Computed properties of CdBeSSe (P3m1)

CdBeSSe was modelled from CdZnSSe (P3m1; itself made from CdZnS2 by substitution) by replacing Zn by Be.

How was it computed?
Structure relaxed by PBE in the program Quantum ESPRESSO. Also run on that structure: G0W0@PBE (VASP). Relaxed separately: the machine-learned potential MACE-MPA-0 and r2SCAN (VASP).

Computing times, on virtual CPUs of a shared server
Method | k-points | One run
PBE (Quantum ESPRESSO) | 8×8×4 | 72 s on 1 CPU
r2SCAN (VASP) | 8×8×4 | not given
HSE06 (VASP) | 4×4×2 | not given
G0W0@PBE (VASP) | 4×4×2 | not given
MACE-MPA-0 | n/a | under 1 s on 1 CPU
One run is the wall time to compute the 4-atom cell from scratch, at fixed geometry with those k-points, plus any analysis of its bands, orbitals and charges, which differs between methods.

The G0W0@PBE gap is rough, as its k-mesh is coarse. The formation energy's elemental references include the S8 molecule.

What does the calculation predict?
Property | Method and value
Band gap (eV) | PBE gives 1.01, G0W0@PBE gives 1.95, r2SCAN gives 1.55
Formation energy (eV/atom) | PBE gives −0.579, MACE-MPA-0 gives −0.582
Volume per atom (Å³) | PBE gives 21.44, MACE-MPA-0 gives 21.47, r2SCAN gives 21.06
Bulk modulus (GPa) | PBE gives 57, MACE-MPA-0 gives 58
Harmonic-mean electron mass (m_e) | PBE gives 0.155
Harmonic-mean hole mass (m_e) | PBE gives 0.37
Shear modulus (GPa) | PBE gives 23, MACE-MPA-0 gives 23

In PBE the gap is direct; the valence edge is mainly Se p.

What is known of its stability?
At 0 K, PBE finds no imaginary vibration at the zone centre.

Where are the atoms?
{"space_group": "P3m1 (No. 156)", "abc_angstrom": [3.855, 3.855, 6.663], "angles": [90, 90, 120], "sites": [["S", "1b", 0.3333, 0.6667, 0.9047], ["Be", "1a", 0, 0, 0.9947], ["Se", "1a", 0, 0, 0.326], ["Cd", "1b", 0.3333, 0.6667, 0.5265]]}

Be has 3 S at 2.30 and 1 Se at 2.21 Å; Cd has 1 S at 2.52 and 3 Se at 2.60 Å.